Relaxed structures: LaVO4

In LaVO4, one V atom in 6 was replaced by Ce or Gd. All runs used one cell of 36 atoms, in which the atoms and the lattice relaxed.

LaVO4 (I41/amd), relaxed in HSE12:
{"group": "I4_1/amd", "origin": 2, "cell": {"a": 7.451, "c": 6.505}, "sites": [["La", "4a", 0, 0.25, 0.875], ["O", "16h", 0, 0.0745, 0.2094], ["V", "4b", 0, 0.25, 0.375]]}

Ce substituting for V in LaVO4 (I41/amd), 1 in 6, spin-polarized, relaxed in PBEsol:
{"group": "I-4m2", "cell": {"a": 7.443, "c": 19.964}, "sites": [["Ce", "2c", 0, 0.5, 0.25], ["La", "2a", 0, 0, 0], ["La", "2d", 0, 0.5, 0.75], ["La", "4e", 0, 0, 0.337], ["La", "4f", 0, 0.5, 0.0753], ["O", "8i", 0, 0.1764, 0.7779], ["O", "8i", 0, 0.1765, 0.111], ["O", "8i", 0, 0.1775, 0.4462], ["O", "8i", 0, 0.3143, 0.3236], ["O", "8i", 0, 0.3215, 0.9685], ["O", "8i", 0, 0.3237, 0.6409], ["V", "2b", 0, 0, 0.5], ["V", "4e", 0, 0, 0.1661], ["V", "4f", 0, 0.5, 0.5862]]}

Gd substituting for V in LaVO4 (I41/amd), 1 in 6, spin-polarized, relaxed in PBEsol:
36
Lattice="0.0648 7.4352 -0.1381 7.4352 0.0648 -0.1381 -3.565 -3.565 -9.7178" pbc="T T T"
V 0.176 0.153 -9.822
O -0.959 3.923 -9.414
O 1.67 3.739 -9.282
O -1.134 0.136 -8.714
O 1.486 0.19 -8.731
La 3.902 0.452 -8.315
V 0.297 3.79 -8.269
O 4.028 -1.89 -8.078
O 3.856 2.804 -7.847
O 0.113 2.479 -7.185
O 0.426 -2.335 -7.016
Gd 3.209 4.53 -6.7
La 0.147 0.092 -6.562
O 2.575 -0.186 -6.108
O 5.196 0.191 -6.076
O 4.935 3.883 -5.553
O 2.194 3.646 -5.184
V 3.884 0.007 -4.993
La -0.148 3.773 -4.947
O 0.049 -1.247 -4.393
O 0.103 1.373 -4.41
O 3.936 -1.366 -3.979
O 3.752 1.263 -3.848
La 3.713 3.641 -3.364
V 0.086 0.064 -3.302
O 6.094 3.856 -2.927
O 1.316 3.806 -2.757
O 1.443 0.023 -2.252
O 6.214 0.14 -2.322
La 3.841 -0.037 -1.703
V -0.005 3.81 -1.703
O 3.781 2.362 -1.154
O 3.729 5.025 -1.222
O -0.001 2.488 -0.649
O 0.013 5.145 -0.617
La 0.163 0.091 -0.042

Gd substituting for V in LaVO4 (I41/amd), 1 in 6, spin-polarized, relaxed in r2SCAN:
36
Lattice="0.0565 7.4753 -0.1489 7.4753 0.0565 -0.1489 -3.5674 -3.5674 -9.7899" pbc="T T T"
V 0.188 0.164 -9.907
O -0.945 3.954 -9.49
O 1.691 3.773 -9.34
O -1.123 0.148 -8.802
O 1.5 0.199 -8.818
La 3.933 0.471 -8.395
V 0.309 3.821 -8.341
O 4.063 -1.878 -8.154
O 3.917 2.826 -7.89
O 0.128 2.505 -7.263
O 0.445 -2.344 -7.078
Gd 3.217 4.572 -6.766
La 0.156 0.101 -6.617
O 2.601 -0.188 -6.156
O 5.227 0.186 -6.12
O 4.963 3.872 -5.642
O 2.191 3.67 -5.229
V 3.912 0.005 -5.042
La -0.157 3.799 -4.988
O 0.059 -1.243 -4.416
O 0.109 1.381 -4.432
O 3.959 -1.377 -4.044
O 3.778 1.258 -3.893
La 3.722 3.65 -3.403
V 0.093 0.069 -3.327
O 6.123 3.881 -2.958
O 1.311 3.835 -2.769
O 6.258 0.134 -2.362
O 1.451 0.029 -2.278
La 3.868 -0.044 -1.722
V -0.015 3.84 -1.722
O 3.796 2.373 -1.166
O 3.747 5.042 -1.232
O -0.011 2.514 -0.675
O 0 5.177 -0.635
La 0.175 0.102 -0.041

Gd substituting for V in LaVO4 (I41/amd), 1 in 6, spin-polarized, relaxed in HSE06:
36
Lattice="0.0389 7.4854 -0.1471 7.4854 0.0389 -0.1471 -3.5653 -3.5653 -9.7455" pbc="T T T"
V 0.19 0.17 -9.861
O -0.956 3.942 -9.449
O 1.664 3.794 -9.288
O -1.114 0.162 -8.763
O 1.493 0.201 -8.781
La 3.939 0.459 -8.357
V 0.289 3.829 -8.301
O 4.055 -1.895 -8.134
O 3.934 2.81 -7.845
O 0.135 2.521 -7.228
O 0.411 -2.35 -7.05
Gd 3.224 4.555 -6.733
La 0.152 0.103 -6.586
O 2.605 -0.156 -6.122
O 5.219 0.159 -6.092
O 4.97 3.845 -5.622
O 2.189 3.686 -5.186
V 3.912 0.005 -5.018
La -0.165 3.802 -4.963
O 0.054 -1.238 -4.392
O 0.093 1.369 -4.41
O 3.947 -1.37 -4.032
O 3.798 1.25 -3.871
La 3.736 3.644 -3.381
V 0.085 0.065 -3.312
O 6.141 3.862 -2.945
O 1.302 3.83 -2.749
O 1.437 0.03 -2.272
O 6.273 0.104 -2.346
La 3.865 -0.045 -1.714
V -0.015 3.836 -1.714
O 3.791 2.383 -1.155
O 3.755 5.033 -1.228
O -0.01 2.519 -0.678
O -0.003 5.165 -0.629
La 0.176 0.084 -0.047

Gd substituting for V in LaVO4 (I41/amd), 1 in 6, spin-polarized, relaxed in HSE12:
36
Lattice="0.032 7.4725 -0.151 7.4725 0.032 -0.151 -3.5507 -3.5507 -9.7281" pbc="T T T"
V 0.195 0.174 -9.847
O -0.947 3.939 -9.437
O 1.665 3.793 -9.271
O -1.106 0.166 -8.754
O 1.494 0.204 -8.77
La 3.937 0.471 -8.346
V 0.291 3.824 -8.292
O 4.059 -1.883 -8.121
O 3.943 2.812 -7.83
O 0.138 2.52 -7.225
O 0.417 -2.346 -7.039
Gd 3.211 4.555 -6.728
La 0.157 0.104 -6.577
O 2.607 -0.156 -6.115
O 5.214 0.155 -6.081
O 4.954 3.823 -5.627
O 2.176 3.675 -5.184
V 3.91 0.002 -5.013
La -0.178 3.797 -4.959
O 0.057 -1.233 -4.384
O 0.095 1.367 -4.401
O 3.941 -1.372 -4.035
O 3.795 1.241 -3.868
La 3.724 3.633 -3.381
V 0.087 0.067 -3.308
O 6.125 3.851 -2.944
O 1.292 3.826 -2.746
O 1.435 0.032 -2.271
O 6.265 0.099 -2.35
La 3.862 -0.05 -1.713
V -0.02 3.832 -1.713
O 3.78 2.377 -1.155
O 3.745 5.019 -1.228
O -0.014 2.52 -0.68
O -0.007 5.159 -0.633
La 0.179 0.088 -0.046
